Sn2PbO4 (P42/mbc)

Sn2PbO4 was modelled from Pb3O4 (P42/mbc) by replacing 66.7% of the Pb by Sn in an ordered pattern.

Structure relaxed by PBEsol in a DFT program. Also run on that structure: the hybrid HSE06. Relaxed separately: the machine-learned potential MACE-MPA-0 and r2SCAN.

Computing times, on virtual CPUs of a shared Intel Xeon (Granite Rapids) server
Method | k-points | One run
PBEsol | 3×3×3 | 2.3 min on 1 CPU
r2SCAN | 3×3×3 | 36 s on 2 CPUs
HSE06 | 2×2×2 | 4.3 min on 6 CPUs
MACE-MPA-0 | n/a | under 1 s on 1 CPU
One run is the wall time to compute the 28-atom cell from scratch, at fixed geometry with those k-points, plus any analysis of its bands, orbitals and charges, which differs between methods.

Spin-orbit coupling is left out of the properties listed below, though the crystal holds Pb.

The crystal is tetragonal, P42/mbc (No. 135), with a = 8.727 Å, c = 6.515 Å. Its sites are O 8h (0.404, 0.140, 0), 8g (0.176, 0.324, 1/4); Sn 8h (0.150, 0.167, 0); Pb 4d (0, 1/2, 1/4). Sn has 4 O at 2.14 to 2.72 Å; Pb has 6 O at 2.17 to 2.20 Å.

Property | PBEsol | HSE06 | MACE-MPA-0 | r2SCAN
Band gap (eV) | 0.25 | 0.94 | n/a | 0.44
Formation energy (eV/atom) | −1.130 | n/a | −1.279 | −1.186
Volume per atom (Å³) | 17.72 | n/a | 18.71 | 17.94
Bulk modulus (GPa) | 47 | n/a | 42 | 52
Harmonic-mean electron mass (m_e) | n/a | n/a | n/a | 0.284
Harmonic-mean hole mass (m_e) | n/a | n/a | n/a | 0.98
Shear modulus (GPa) | 14 | n/a | 13 | 17

At 0 K, PBEsol finds no imaginary vibration at the zone centre. Its PBEsol energy of mixing from Pb3O4 and Sn3O4 in the P42/mbc structure is +218 meV/atom.